Crystal record: YPd5Al4 (P4/mmm)

This crystal was built from ScPd5Al4 (P4/mmm) by replacing Sc by Y.

r2SCAN: meta-GGA DFT, gave the structure
HSE06: hybrid DFT, relaxed for itself
PBEsol: plane-wave DFT, relaxed for itself
PET-OMat-S: machine-learned potential, relaxed for itself

Computing times, on virtual CPUs of a shared AMD EPYC server
Method | k-points | One run
r2SCAN | 11×11×2 | 57 s on 1 CPU
PBEsol | 11×11×2 | 27 s on 1 CPU
r2SCAN+SOC | 11×11×2 | 64 s on 2 CPUs
HSE03 | 10×10×2 | 58 s on 6 CPUs
HSE06 | 10×10×2 | 36 s on 6 CPUs
PET-OMat-S | n/a | under 1 s on 1 CPU
One run is the wall time to compute the 10-atom cell from scratch, at fixed geometry with those k-points, plus any analysis of its bands, orbitals and charges, which differs between methods.

r2SCAN: This metal's shear constants change too much with the k-mesh or smearing to give. HSE06 tends to make a metal's bands too wide and its moments too large, so a GGA is often nearer to measurement. The density of states is a broadened average over interpolated bands, and can be 20% or more from the value at the Fermi level itself.

The crystal is tetragonal, P4/mmm (No. 123), with a = 3.109 Å, c = 15.994 Å. Its sites are Al 2g (0, 0, 0.2200), 2g (0, 0, 0.4077); Y 1a (0, 0, 0); Pd 1d (1/2, 1/2, 1/2), 2h (1/2, 1/2, 0.1330), 2h (1/2, 1/2, 0.3165).

Property | r2SCAN | HSE06 | PBEsol | PET-OMat-S
Formation energy (eV/atom) | −0.880 | −1.015 | −0.877 | −0.848
Volume per atom (Å³) | 15.46 | 15.48 | 15.24 | 15.84
Bulk modulus (GPa) | 148 | n/a | 149 | 127
Density of states at E_F (states/eV per atom) | 0.37 | 0.31 | 0.39 | n/a
Highest phonon at Γ (cm⁻¹) | n/a | n/a | 326 | 308

It has no band gap in r2SCAN, and the states at the Fermi level are mainly Al p, Pd d and Y d. It has none in HSE03 or HSE06 either. With 15×15×3 k-points in place of 11×11×2, r2SCAN gives a density of states at E_F of 0.40 states/eV per atom.

At 0 K, PBEsol finds no imaginary vibration at the zone centre.